Relaxed structures: Hf5TaSiC3

In Hf5TaSiC3, every Si atom was replaced by Al, V, Ge or Nb. Each began in the structure of Hf5TaSiC3, and the atoms and the lattice relaxed within its symmetry.

Hf5TaAlC3 (P3m1), unstable to distortion according to a learned potential, relaxed in PBEsol (VASP):
{"group": "P3m1", "cell": {"a": 3.192, "c": 18.035}, "sites": [["Al", "1a", 0, 0, 0.5874], ["C", "1a", 0, 0, 0.9295], ["C", "1c", "2/3", "1/3", 0.084], ["C", "1c", "2/3", "1/3", 0.3856], ["Hf", "1a", 0, 0, 0.1497], ["Hf", "1a", 0, 0, 0.3173], ["Hf", "1b", "1/3", "2/3", 0.0079], ["Hf", "1b", "1/3", "2/3", 0.4566], ["Hf", "1c", "2/3", "1/3", 0.7128], ["Ta", "1c", "2/3", "1/3", 0.8691]]}

Hf5TaVC3 (P3m1), spin-polarized, unstable to distortion according to a learned potential, relaxed in PBEsol (VASP):
{"group": "P3m1", "cell": {"a": 3.176, "c": 17.784}, "sites": [["C", "1a", 0, 0, 0.9265], ["C", "1c", "2/3", "1/3", 0.0839], ["C", "1c", "2/3", "1/3", 0.3884], ["Hf", "1a", 0, 0, 0.1508], ["Hf", "1a", 0, 0, 0.3203], ["Hf", "1b", "1/3", "2/3", 0.0053], ["Hf", "1b", "1/3", "2/3", 0.4647], ["Hf", "1c", "2/3", "1/3", 0.705], ["Ta", "1c", "2/3", "1/3", 0.8633], ["V", "1a", 0, 0, 0.5919]]}

Hf5TaGeC3 (P3m1), unstable to distortion according to a learned potential, relaxed in PBEsol (VASP):
{"group": "P3m1", "cell": {"a": 3.204, "c": 17.734}, "sites": [["C", "1a", 0, 0, 0.927], ["C", "1c", "2/3", "1/3", 0.0841], ["C", "1c", "2/3", "1/3", 0.3908], ["Ge", "1a", 0, 0, 0.5851], ["Hf", "1a", 0, 0, 0.1501], ["Hf", "1a", 0, 0, 0.3211], ["Hf", "1b", "1/3", "2/3", 0.0067], ["Hf", "1b", "1/3", "2/3", 0.4617], ["Hf", "1c", "2/3", "1/3", 0.7068], ["Ta", "1c", "2/3", "1/3", 0.8666]]}

Hf5TaNbC3 (P3m1), unstable to distortion according to a learned potential, relaxed in PBEsol (VASP):
{"group": "P3m1", "cell": {"a": 3.186, "c": 18.125}, "sites": [["C", "1a", 0, 0, 0.9301], ["C", "1c", "2/3", "1/3", 0.0841], ["C", "1c", "2/3", "1/3", 0.3826], ["Hf", "1a", 0, 0, 0.1496], ["Hf", "1a", 0, 0, 0.3159], ["Hf", "1b", "1/3", "2/3", 0.0075], ["Hf", "1b", "1/3", "2/3", 0.457], ["Hf", "1c", "2/3", "1/3", 0.7135], ["Nb", "1a", 0, 0, 0.5909], ["Ta", "1c", "2/3", "1/3", 0.8688]]}
